Relaxed structures: Nb5Pt

In Nb5Pt, a fraction x of the Nb atoms was replaced by Ta. Every composition used one cell of 6 atoms with 5 of these sites, and the atoms and the lattice relaxed.

Ta2Nb3Pt (Cmmm), unstable to distortion according to a learned potential, relaxed in PBEsol (GPAW):
{"group": "Cmmm", "cell": {"a": 4.585, "b": 13.424, "c": 3.32}, "sites": [["Nb", "2a", 0, 0, 0], ["Nb", "4i", 0, 0.3329, 0], ["Pt", "2c", 0, 0.5, 0.5], ["Ta", "4j", 0, 0.1643, 0.5]]}

Ta3Nb2Pt (Cmmm), relaxed in PBEsol (GPAW):
{"group": "Cmmm", "cell": {"a": 4.575, "b": 13.463, "c": 3.314}, "sites": [["Nb", "4j", 0, 0.1631, 0.5], ["Pt", "2c", 0, 0.5, 0.5], ["Ta", "2a", 0, 0, 0], ["Ta", "4i", 0, 0.332, 0]]}

Ta4NbPt (Amm2), relaxed in PBEsol (GPAW):
{"group": "Amm2", "cell": {"a": 3.323, "b": 4.579, "c": 13.455}, "sites": [["Nb", "2b", 0.5, 0, 0.1637], ["Pt", "2b", 0.5, 0, 0.4996], ["Ta", "2a", 0, 0, 0.0009], ["Ta", "2a", 0, 0, 0.3323], ["Ta", "2a", 0, 0, 0.6673], ["Ta", "2b", 0.5, 0, 0.8362]]}
